Relaxed structures: ScMn2AlC

In ScMn2AlC, the spins of the Mn atoms were started parallel, alternating in sign from one plane of Mn to the next, or absent. Indices refer to the conventional cell of the ordered crystal (P4/mmm). The atoms, the lattice and the sizes of the moments relaxed in each state.

ScMn2AlC (P4/mmm), spins ferromagnetic, relaxed in LDA (SIESTA):
{"group": "P4/mmm", "cell": {"a": 3.797, "c": 4.241}, "sites": [["Al", "1a", 0, 0, 0], ["C", "1d", 0.5, 0.5, 0.5], ["Mn", "2e", 0, 0.5, 0.5], ["Sc", "1c", 0.5, 0.5, 0]]}

ScMn2AlC (P4/mmm), spins alternating (001) planes, relaxed in PBEsol (VASP):
{"group": "P4/mmm", "cell": {"a": 3.835, "c": 4.298}, "sites": [["Al", "1a", 0, 0, 0], ["C", "1d", 0.5, 0.5, 0.5], ["Mn", "2e", 0, 0.5, 0.5], ["Sc", "1c", 0.5, 0.5, 0]]}

ScMn2AlC (P4/mmm), spins alternating (001) planes, relaxed in LDA (SIESTA):
{"group": "P4/mmm", "cell": {"a": 3.801, "c": 4.239}, "sites": [["Al", "1a", 0, 0, 0], ["C", "1d", 0.5, 0.5, 0.5], ["Mn", "2e", 0, 0.5, 0.5], ["Sc", "1c", 0.5, 0.5, 0]]}

ScMn2AlC (P4/mmm), spins alternating (100) planes, relaxed in PBEsol (VASP):
{"group": "P4/mmm", "cell": {"a": 3.832, "c": 4.287}, "sites": [["Al", "1a", 0, 0, 0], ["C", "1d", 0.5, 0.5, 0.5], ["Mn", "2e", 0, 0.5, 0.5], ["Sc", "1c", 0.5, 0.5, 0]]}

ScMn2AlC (P4/mmm), spins alternating (100) planes, relaxed in LDA (SIESTA):
{"group": "P4/mmm", "cell": {"a": 3.783, "c": 4.223}, "sites": [["Al", "1a", 0, 0, 0], ["C", "1d", 0.5, 0.5, 0.5], ["Mn", "2e", 0, 0.5, 0.5], ["Sc", "1c", 0.5, 0.5, 0]]}

ScMn2AlC (started in P4/mmm), spins alternating (110) planes, relaxed in PBEsol (VASP):
{"group": "Cmmm", "cell": {"a": 5.4, "b": 5.476, "c": 4.314}, "sites": [["Al", "2a", 0, 0, 0], ["C", "2c", 0, 0.5, 0.5], ["Mn", "4f", 0.25, 0.25, 0.5], ["Sc", "2b", 0, 0.5, 0]]}

ScMn2AlC (P4/mmm), no spin, relaxed in PBEsol (VASP):
{"group": "P4/mmm", "cell": {"a": 3.811, "c": 4.269}, "sites": [["Al", "1a", 0, 0, 0], ["C", "1d", 0.5, 0.5, 0.5], ["Mn", "2e", 0, 0.5, 0.5], ["Sc", "1c", 0.5, 0.5, 0]]}

ScMn2AlC (P4/mmm), no spin, relaxed in LDA (SIESTA):
{"group": "P4/mmm", "cell": {"a": 3.783, "c": 4.223}, "sites": [["Al", "1a", 0, 0, 0], ["C", "1d", 0.5, 0.5, 0.5], ["Mn", "2e", 0, 0.5, 0.5], ["Sc", "1c", 0.5, 0.5, 0]]}
